Relaxed structures: K2Ge2CS

Films of K2Ge2CS with (11-20) faces were cut to different thicknesses. Each has the bulk's composition, and bare surfaces. Indices refer to the conventional cell of the ordered crystal (P3m1). The in-plane lattice was held at the bulk's, and all atoms relaxed.

The (11-20) surface of K2Ge2CS (P3m1), 3.5 Å film, relaxed in PBE (GPAW):
12
Lattice="12.2545 0 0 0 6.0412 0 0 0 14.7441" pbc="T T F"
K 11.197 5.935 5.565
K 6.493 5.332 5.932
S 4.741 2.341 6.097
Ge 9.217 2.431 6.51
C 9.293 4.268 6.703
Ge 3.295 0.836 7.375
Ge 3.295 3.857 7.37
C 9.293 1.247 8.041
Ge 9.217 5.452 8.234
S 4.741 5.362 8.647
K 6.493 2.312 8.812
K 11.197 2.915 9.179

The (11-20) surface of K2Ge2CS (P3m1), 5.2 Å film, relaxed in PBE (GPAW):
18
Lattice="12.2545 0 0 0 6.0412 0 0 0 16.4882" pbc="T T F"
K 10.842 0.365 5.057
K 6.795 4.941 5.583
S 3.961 1.489 6.332
Ge 9.303 2.803 6.544
C 9.414 4.723 6.604
Ge 3.338 3.714 6.819
Ge 2.6 1.295 8.244
K 6.426 1.575 8.244
C 9.61 1.725 8.244
K 12.109 3.57 8.244
S 5.139 4.378 8.244
Ge 9.518 5.756 8.244
Ge 3.338 3.714 9.669
Ge 9.303 2.803 9.944
C 9.414 4.723 9.884
S 3.961 1.489 10.156
K 6.795 4.941 10.905
K 10.842 0.365 11.431

The (11-20) surface of K2Ge2CS (P3m1), 7.0 Å film, relaxed in PBE (GPAW):
24
Lattice="12.2545 0 0 0 6.0412 0 0 0 18.2322" pbc="T T F"
K 10.088 1.325 4.802
K 5.385 4.008 5.437
S 4.258 0.785 5.907
Ge 9.143 3.808 6.71
C 9.539 5.672 6.782
Ge 2.953 2.462 6.994
K 0.256 4.357 7.581
K 6.781 1.061 7.705
Ge 3.209 6.011 7.994
C 9.949 2.687 8.216
Ge 9.988 0.68 8.323
S 4.67 3.389 8.364
S 4.67 0.368 9.868
Ge 9.988 3.701 9.909
C 9.949 5.708 10.017
Ge 3.209 2.99 10.238
K 6.781 4.082 10.527
K 0.256 1.337 10.651
Ge 2.953 5.483 11.239
Ge 9.143 0.788 11.522
C 9.539 2.652 11.45
S 4.258 3.806 12.325
K 5.385 0.987 12.795
K 10.088 4.345 13.43
